Computed properties of Au2CdSnS4 (Pmn21)

Au2CdSnS4 was built from Ag2CdGeS4 (Pmn21) by replacing Ag by Au, then replacing Ge by Sn.

Method
Structure relaxed by r2SCAN in the program VASP. Also run on that structure: the hybrid HSE06 (VASP). Relaxed separately: PBEsol (VASP) and the machine-learned potential PET-OMat-S.

Computing times, on virtual CPUs of a shared Intel Xeon server
Method | k-points | One run
r2SCAN (VASP) | 3×4×4 | 5.2 min on 6 CPUs
PBEsol (VASP) | 3×4×4 | 3.7 min on 4 CPUs
SCAN (VASP) | 3×4×4 | 7.8 min on 4 CPUs
HSE06 (VASP) | 2×2×2 | 5.1 min on 16 CPUs
PET-OMat-S | n/a | under 1 s on 1 CPU
One run is the wall time to compute the 16-atom cell from scratch, at fixed geometry with those k-points, plus any analysis of its bands, orbitals and charges, which differs between methods.

The formation energy's elemental references include the S8 molecule.

Structure
data_Au2CdSnS4
_symmetry_space_group_name_H-M 'Pmn21'
_symmetry_Int_Tables_number 31
_cell_length_a 8.095
_cell_length_b 7.342
_cell_length_c 6.702
_cell_angle_alpha 90
_cell_angle_beta 90
_cell_angle_gamma 90
loop_
_atom_site_label
_atom_site_fract_x
_atom_site_fract_y
_atom_site_fract_z
S1 0 0.6163 0.1774
S2 0 0.3136 0.6632
S3 0.2396 0.1419 0.1334
Sn1 0 0.3118 0.02
Au1 0.3093 0.2525 0.4489
Cd1 0 0.6504 0.5803

Sn has 4 S at 2.39 to 2.47 Å.

Properties
Band gap (eV): r2SCAN gives 1.12, HSE06 gives 1.73, PBEsol gives 0.58
Formation energy (eV/atom): r2SCAN gives −0.322, PBEsol gives −0.226, PET-OMat-S gives −0.255
Volume per atom (Å³): r2SCAN gives 24.89, PBEsol gives 23.58, PET-OMat-S gives 26.45
Harmonic-mean electron mass (m_e): r2SCAN gives 0.448, PBEsol gives 0.395
Harmonic-mean hole mass (m_e): PBEsol gives 0.75

In r2SCAN the gap is indirect; the valence edge is mainly S p and Au d.

Stability
At 0 K, PET-OMat-S finds it unstable against strain.